Crystal record: Co5NiCu10 (Amm2)

This crystal was built from Ni3Cu5 (Fmmm) by replacing 83.3% of the Ni by Co in an ordered pattern.

Method
We optimised the atoms and lattice with plane-wave r2SCAN in VASP, keeping the symmetry. For comparison we relaxed it with PBEsol (VASP) and the machine-learned potential PET-OMat-S.

Computing times, on virtual CPUs of a shared AMD EPYC server
Method | k-points | One run
r2SCAN (VASP) | 7×6×6 | 13 min on 16 CPUs
PBEsol (VASP) | 7×6×6 | 4.6 min on 16 CPUs
PET-OMat-S | n/a | under 1 s on 1 CPU
One run is the wall time to compute the 16-atom cell from scratch, at fixed geometry with those k-points, plus any analysis of its bands, orbitals and charges, which differs between methods.

r2SCAN tends to overstate a metal's moments. The spins were started parallel, and another order may lie lower.

Properties
Formation energy (eV/atom): r2SCAN gives 0.143, PBEsol gives 0.155, PET-OMat-S gives 0.145
Spin moment per atom (μB): r2SCAN gives 0.62, PBEsol gives 0.51
Volume per atom (Å³): r2SCAN gives 11.34, PBEsol gives 11.02, PET-OMat-S gives 11.48
Bulk modulus (GPa): PET-OMat-S gives 160

It has no band gap in r2SCAN, and the states at the Fermi level are mainly Co d and Cu d.

Stability
At 0 K, PET-OMat-S finds no imaginary vibration in a supercell of 32 atoms. In r2SCAN it is unstable against its elements.

Structure
{"space_group": "Amm2 (No. 38)", "abc_angstrom": [4.935, 7.467, 9.848], "angles": [90, 90, 90], "sites": [["Co", "2a", 0, 0, 0.9954], ["Co", "2b", 0.5, 0, 0.5026], ["Co", "2b", 0.5, 0, 0.2575], ["Co", "2a", 0, 0, 0.7545], ["Co", "2b", 0.5, 0, 0.745], ["Ni", "2a", 0, 0, 0.2442], ["Cu", "2b", 0.5, 0, 0.0004], ["Cu", "2a", 0, 0, 0.4996], ["Cu", "8f", 0.2498, 0.2488, 0.3748], ["Cu", "8f", 0.2495, 0.2483, 0.1254]]}